Monoclinic NbPt2S6 from first principles

The starting structure is that of PtS2 (P-3m1), with 1/3 of the Pt replaced by Nb in one ordered arrangement.

How was it computed?
VASP relaxed the cell in PBE+D3(BJ), with PBE PAW potentials (S, Nb_sv, Pt), a 450 eV cutoff, Gaussian smearing of 0.1 eV.

Computing times, on virtual CPUs of a shared server
Method | k-points | One run
PBE+D3(BJ) (VASP) | 9×9×4 | 4.8 min on 2 CPUs
r2SCAN (VASP) | 9×9×4 | 3.5 min on 8 CPUs
One run is the wall time to compute the 9-atom cell from scratch, at fixed geometry with those k-points, plus any analysis of its bands, orbitals and charges, which differs between methods.

A machine-learned potential finds that this structure, once disturbed, distorts and gains at least 51 meV per atom. The density of states is a broadened average over interpolated bands, and can be 20% or more from the value at the Fermi level itself. The formation energy's elemental references include the S8 molecule.

Where are the atoms?
The crystal is monoclinic (C2/m). Its primitive cell in POSCAR format:
NbPt2S6
1.0
6.1466 -1.7549 0.0178
6.1466 1.7549 0.0178
-1.8523 0 7.8465
S Nb Pt
6 1 2
Direct
0.4711 0.4711 0.689
0.1993 0.1993 0.6313
0.8007 0.8007 0.3687
0.5289 0.5289 0.311
0.1448 0.1448 0.0202
0.8552 0.8552 0.9798
0.5 0.5 0
0.8343 0.8343 0.6716
0.1657 0.1657 0.3284

What does the calculation predict?
Method | Formation energy (eV/atom) | Volume per atom (Å³) | Density of states at E_F (states/eV per atom)
PBE+D3(BJ) | −0.569 | 18.82 | 0.55

It has no band gap in PBE+D3(BJ), and the states at the Fermi level are mainly Nb d, Pt d and S p. Local-orbital vdW-DF-cx in the program SIESTA disagrees on the formation energy, giving −0.771 eV/atom. The tight-binding model GFN1-xTB has no result, as it relaxes the crystal to another structure.